Orthorhombic TaNb5AsP5 from first principles

The starting structure is that of NbP (I4_1md), with 1/6 of the P replaced by As and 1/6 of the Nb replaced by Ta in one ordered arrangement.

Structure relaxed by r2SCAN in a DFT program. Relaxed separately: PBEsol and the machine-learned potential MACE-MPA-0.

Computing times, on virtual CPUs of a shared AMD EPYC server
Method | k-points | One run
r2SCAN | 8×8×8 | 1.9 min on 2 CPUs
PBEsol | 8×8×8 | 2 min on 1 CPU
r2SCAN+SOC | 8×8×8 | 2.3 min on 4 CPUs
HISS | 4×4×4 | 1.8 min on 2 CPUs
HSE06 | 8×8×8 | 94 s on 16 CPUs
MACE-MPA-0 | n/a | under 1 s on 1 CPU
One run is the wall time to compute the 12-atom cell from scratch, at fixed geometry with those k-points, plus any analysis of its bands, orbitals and charges, which differs between methods.

The formation energy's elemental references include orthorhombic P.

The crystal is orthorhombic (Imm2). Its primitive cell in POSCAR format:
TaNb5AsP5
1.0
0 -3.3493 0
-3.3576 0 0
1.6788 -1.6746 -17.2893
P As Nb Ta
5 1 5 1
Direct
0.9717 0.0283 0.0565
0.3892 0.1108 0.2216
0.3066 0.6934 0.3868
0.724 0.776 0.552
0.0539 0.4461 0.8922
0.6389 0.3611 0.7222
0.8338 0.1662 0.3323
0.9166 0.5834 0.1669
0.169 0.831 0.6619
0.2513 0.2487 0.4974
0.5808 0.9192 0.8383
0.4989 0.5011 0.0022

Ta has 6 P at 2.53 to 2.55 Å.

At 0 K, MACE-MPA-0 finds no imaginary vibration in a supercell of 48 atoms.

Property | r2SCAN | PBEsol | MACE-MPA-0
Formation energy (eV/atom) | −1.035 | −1.030 | −0.900
Volume per atom (Å³) | 16.20 | 15.80 | 15.86
Bulk modulus (GPa) | n/a | n/a | 203

It has no band gap in r2SCAN. It has none in HSE06 either.